Relaxed structures: In3AlSb4

One point defect at a time was put into In3AlSb4: Al vacancy; Sb vacancy (next to 1 Al and 3 In); Al-on-Sb antisite (next to 2 Al and 2 In). The perfect cell has 48 atoms. Its lattice was held, and the atoms relaxed.

In3AlSb4 (C2), relaxed in r2SCAN:
{"group": "C2", "cell": {"a": 9.133, "b": 12.907, "c": 4.568, "beta": 90.0}, "sites": [["Al", "2a", 0, 0.5003, 0], ["In", "2a", 0, 0.9993, 0], ["In", "4c", 0.2488, 0.7501, 0.4998], ["Sb", "2b", 0, 0.1251, 0.5], ["Sb", "2b", 0, 0.6166, 0.5], ["Sb", "4c", 0.2413, 0.3793, 0.0002]]}

In3AlSb4 (C2), relaxed in PBEsol:
{"group": "C2", "cell": {"a": 9.09, "b": 12.834, "c": 4.547, "beta": 90.0}, "sites": [["Al", "2a", 0, 0.5005, 0], ["In", "2a", 0, 0.9991, 0], ["In", "4c", 0.2487, 0.7501, 0.4997], ["Sb", "2b", 0, 0.125, 0.5], ["Sb", "2b", 0, 0.6168, 0.5], ["Sb", "4c", 0.2413, 0.3792, 0.0003]]}

A neutral Al vacancy in In3AlSb4 (C2), 48-atom cell, relaxed in r2SCAN:
{"group": "C2", "cell": {"a": 20.428, "b": 12.907, "c": 12.919, "beta": 108.45}, "sites": [["Al", "2b", 0, 0.9989, 0.5], ["Al", "4c", 0.166, 0.4946, 0.8342], ["Al", "4c", 0.1663, 0.0008, 0.3331], ["In", "2a", 0, 0.0013, 0], ["In", "2b", 0, 0.501, 0.5], ["In", "4c", 0.0047, 0.2541, 0.7569], ["In", "4c", 0.0049, 0.7442, 0.2474], ["In", "4c", 0.1622, 0.5075, 0.3255], ["In", "4c", 0.163, 0.7442, 0.0884], ["In", "4c", 0.1635, 0.2543, 0.0734], ["In", "4c", 0.1662, 0.7504, 0.5837], ["In", "4c", 0.1674, 0.2505, 0.5836], ["In", "4c", 0.1678, 0.9998, 0.8343], ["Sb", "4c", 0.07, 0.6063, 0.1405], ["Sb", "4c", 0.0786, 0.3954, 0.9207], ["Sb", "4c", 0.0807, 0.1208, 0.6611], ["Sb", "4c", 0.0831, 0.3754, 0.4143], ["Sb", "4c", 0.0832, 0.873, 0.9164], ["Sb", "4c", 0.0832, 0.883, 0.4158], ["Sb", "4c", 0.0862, 0.6214, 0.6745], ["Sb", "4c", 0.0863, 0.1244, 0.1719], ["Sb", "4c", 0.2457, 0.6215, 0.9937], ["Sb", "4c", 0.2477, 0.3752, 0.2488], ["Sb", "4c", 0.2482, 0.1207, 0.4955], ["Sb", "4c", 0.2483, 0.8822, 0.2495]]}

A neutral Al vacancy in In3AlSb4 (C2), 48-atom cell, relaxed in PBEsol:
{"group": "C2", "cell": {"a": 20.334, "b": 12.834, "c": 12.858, "beta": 108.46}, "sites": [["Al", "2b", 0, 0.9986, 0.5], ["Al", "4c", 0.1657, 0.4941, 0.8357], ["Al", "4c", 0.1666, 0.0006, 0.3331], ["In", "2a", 0, 0.0014, 0], ["In", "2b", 0, 0.5011, 0.5], ["In", "4c", 0.0051, 0.2557, 0.7586], ["In", "4c", 0.0055, 0.7425, 0.2458], ["In", "4c", 0.1612, 0.5081, 0.323], ["In", "4c", 0.1619, 0.7427, 0.0885], ["In", "4c", 0.1626, 0.2556, 0.0721], ["In", "4c", 0.1661, 0.7503, 0.5835], ["In", "4c", 0.1675, 0.2506, 0.5839], ["In", "4c", 0.1677, 0, 0.8344], ["Sb", "4c", 0.067, 0.6016, 0.134], ["Sb", "4c", 0.0759, 0.4001, 0.9236], ["Sb", "4c", 0.0805, 0.1216, 0.6617], ["Sb", "4c", 0.083, 0.882, 0.4148], ["Sb", "4c", 0.0831, 0.8725, 0.9165], ["Sb", "4c", 0.0832, 0.3755, 0.4138], ["Sb", "4c", 0.0862, 0.6214, 0.6753], ["Sb", "4c", 0.0863, 0.1252, 0.1718], ["Sb", "4c", 0.2461, 0.6225, 0.994], ["Sb", "4c", 0.2476, 0.3751, 0.2484], ["Sb", "4c", 0.2482, 0.8814, 0.2484], ["Sb", "4c", 0.2488, 0.1205, 0.4967]]}

A neutral Sb vacancy (next to 1 Al and 3 In) in In3AlSb4 (C2), 48-atom cell, relaxed in r2SCAN:
47
Lattice="9.1365 -4.5665 6.4537 -9.1365 4.5665 6.4537 -9.1365 -9.1331 0" pbc="T T T"
Al -4.58 -4.57 0.015
Sb -9.132 -6.786 1.54
Sb 0.014 -2.356 1.497
Sb -4.584 -6.768 1.574
Sb -4.619 -2.349 1.564
In -6.874 -6.758 3.247
In -2.273 -6.824 3.234
In -2.282 -2.275 3.163
In 2.311 -2.274 3.175
In -11.364 -6.743 3.277
In -6.893 -2.358 3.345
Sb -2.29 -4.527 4.839
Sb -6.806 -9.111 4.913
Sb -2.272 -9.11 4.938
Sb 2.306 -4.514 4.865
Sb -2.317 0.02 4.911
Sb -6.856 0.008 4.953
Sb -11.218 -4.608 5.103
Sb -7.047 -4.641 5.092
Al 0.004 -0.482 6.124
In -13.766 -4.481 6.304
In 4.651 -4.524 6.424
Al -4.539 -9.151 6.48
Al 0.003 -9.128 6.451
In -4.578 -4.618 6.462
In -0.002 -4.622 6.469
Al -9.137 -0.067 6.46
Al -4.589 -0.013 6.483
In -9.117 -5.126 7.236
Sb -13.706 -6.847 7.905
Sb -9.131 -2.306 8.026
Sb -4.597 -2.23 8.021
Sb -4.519 -11.338 8.051
Sb -4.547 -6.969 8.063
Sb -0.01 -6.961 8.068
Sb -0.006 -2.263 8.067
In -11.198 -6.582 9.335
In -7.125 -6.572 9.317
In -6.876 -2.249 9.724
In -2.337 -2.237 9.713
In 2.322 -2.242 9.707
In -2.254 -6.918 9.816
Sb -6.925 -8.913 11.07
Sb -2.24 0.203 11.111
Sb -6.86 -4.551 11.398
Sb -2.29 -4.547 11.422
In -9.131 -9.119 12.809

A neutral Sb vacancy (next to 1 Al and 3 In) in In3AlSb4 (C2), 48-atom cell, relaxed in PBEsol:
47
Lattice="9.0948 -4.5449 6.4168 -9.0948 4.5449 6.4168 -9.0948 -9.0899 0" pbc="T T T"
Al -4.562 -4.553 0.014
Sb -9.092 -6.76 1.531
Sb 0.019 -2.346 1.491
Sb -4.561 -6.74 1.569
Sb -4.603 -2.337 1.557
In -2.269 -2.254 3.146
In -2.255 -6.798 3.214
In -6.844 -6.715 3.229
In 2.304 -2.251 3.165
In -11.313 -6.7 3.262
In -6.87 -2.344 3.326
Sb -2.283 -4.505 4.806
Sb 2.292 -4.491 4.837
Sb -6.774 -9.054 4.885
Sb -2.261 -9.087 4.889
Sb -6.826 0.011 4.924
Sb -2.314 0.03 4.88
Sb -11.139 -4.58 5.089
Sb -7.033 -4.613 5.072
Al 0 -0.45 6.11
In -13.69 -4.459 6.265
Al -4.515 -9.108 6.436
Al -0.005 -9.091 6.406
In -4.563 -4.602 6.423
In -0.007 -4.595 6.433
In 4.63 -4.503 6.387
Al -9.096 -0.074 6.423
Al -4.569 -0.011 6.45
In -9.064 -5.14 7.205
Sb -13.633 -6.809 7.867
Sb -4.499 -11.284 8.007
Sb -4.535 -6.936 8.025
Sb -0.021 -6.931 8.019
Sb -9.091 -2.322 7.963
Sb -0.008 -2.254 8.031
Sb -4.578 -2.227 7.976
In -11.108 -6.574 9.255
In -7.111 -6.542 9.256
In -6.852 -2.238 9.661
In -2.329 -2.222 9.661
In 2.311 -2.227 9.656
In -2.248 -6.882 9.768
Sb -6.886 -8.859 11.004
Sb -2.226 0.211 11.046
Sb -6.834 -4.533 11.324
Sb -2.281 -4.52 11.357
In -9.084 -9.082 12.735

A neutral Al-on-Sb antisite (next to 2 Al and 2 In) in In3AlSb4 (C2), 48-atom cell, relaxed in r2SCAN:
{"group": "C2", "cell": {"a": 20.428, "b": 12.907, "c": 12.919, "beta": 108.45}, "sites": [["Al", "2a", 0, 0.3084, 0], ["Al", "4c", 0.0816, 0.4123, 0.9179], ["Al", "4c", 0.0834, 0.9164, 0.4167], ["Al", "4c", 0.2492, 0.9158, 0.2503], ["In", "4c", 0.075, 0.1729, 0.1504], ["In", "4c", 0.0828, 0.6668, 0.6653], ["In", "4c", 0.0835, 0.1659, 0.6687], ["In", "4c", 0.0835, 0.4166, 0.415], ["In", "4c", 0.0836, 0.9179, 0.9159], ["In", "4c", 0.0838, 0.6652, 0.1668], ["In", "4c", 0.2478, 0.1664, 0.9985], ["In", "4c", 0.2484, 0.417, 0.2495], ["In", "4c", 0.2499, 0.1663, 0.5001], ["Sb", "2a", 0, 0.7922, 0], ["Sb", "2b", 0, 0.2913, 0.5], ["Sb", "2b", 0, 0.8005, 0.5], ["Sb", "4c", 0.0034, 0.5374, 0.7561], ["Sb", "4c", 0.0043, 0.0384, 0.255], ["Sb", "4c", 0.1638, 0.5373, 0.0756], ["Sb", "4c", 0.1638, 0.0371, 0.5778], ["Sb", "4c", 0.1646, 0.2878, 0.329], ["Sb", "4c", 0.1663, 0.7995, 0.3339], ["Sb", "4c", 0.1668, 0.301, 0.8326], ["Sb", "4c", 0.1673, 0.791, 0.8334], ["Sb", "4c", 0.1684, 0.0382, 0.0904], ["Sb", "4c", 0.1697, 0.5369, 0.5892]]}

A neutral Al-on-Sb antisite (next to 2 Al and 2 In) in In3AlSb4 (C2), 48-atom cell, relaxed in PBEsol:
{"group": "C2", "cell": {"a": 20.334, "b": 12.834, "c": 12.858, "beta": 108.46}, "sites": [["Al", "2a", 0, 0.3094, 0], ["Al", "4c", 0.0818, 0.4121, 0.9177], ["Al", "4c", 0.0833, 0.9163, 0.4166], ["Al", "4c", 0.2491, 0.9156, 0.2503], ["In", "4c", 0.0745, 0.1732, 0.1494], ["In", "4c", 0.0828, 0.6668, 0.6651], ["In", "4c", 0.0835, 0.1658, 0.6688], ["In", "4c", 0.0836, 0.4164, 0.4147], ["In", "4c", 0.0837, 0.918, 0.9158], ["In", "4c", 0.0838, 0.6651, 0.1667], ["In", "4c", 0.2476, 0.1664, 0.9984], ["In", "4c", 0.2482, 0.417, 0.2495], ["In", "4c", 0.25, 0.1664, 0.5002], ["Sb", "2a", 0, 0.7923, 0], ["Sb", "2b", 0, 0.2913, 0.5], ["Sb", "2b", 0, 0.8004, 0.5], ["Sb", "4c", 0.0034, 0.5375, 0.7561], ["Sb", "4c", 0.0044, 0.0387, 0.2547], ["Sb", "4c", 0.1639, 0.5375, 0.0753], ["Sb", "4c", 0.164, 0.0372, 0.578], ["Sb", "4c", 0.1644, 0.2871, 0.3284], ["Sb", "4c", 0.1662, 0.7992, 0.3338], ["Sb", "4c", 0.1667, 0.3009, 0.8324], ["Sb", "4c", 0.1674, 0.7909, 0.8333], ["Sb", "4c", 0.1682, 0.0385, 0.0905], ["Sb", "4c", 0.1696, 0.5369, 0.5889]]}
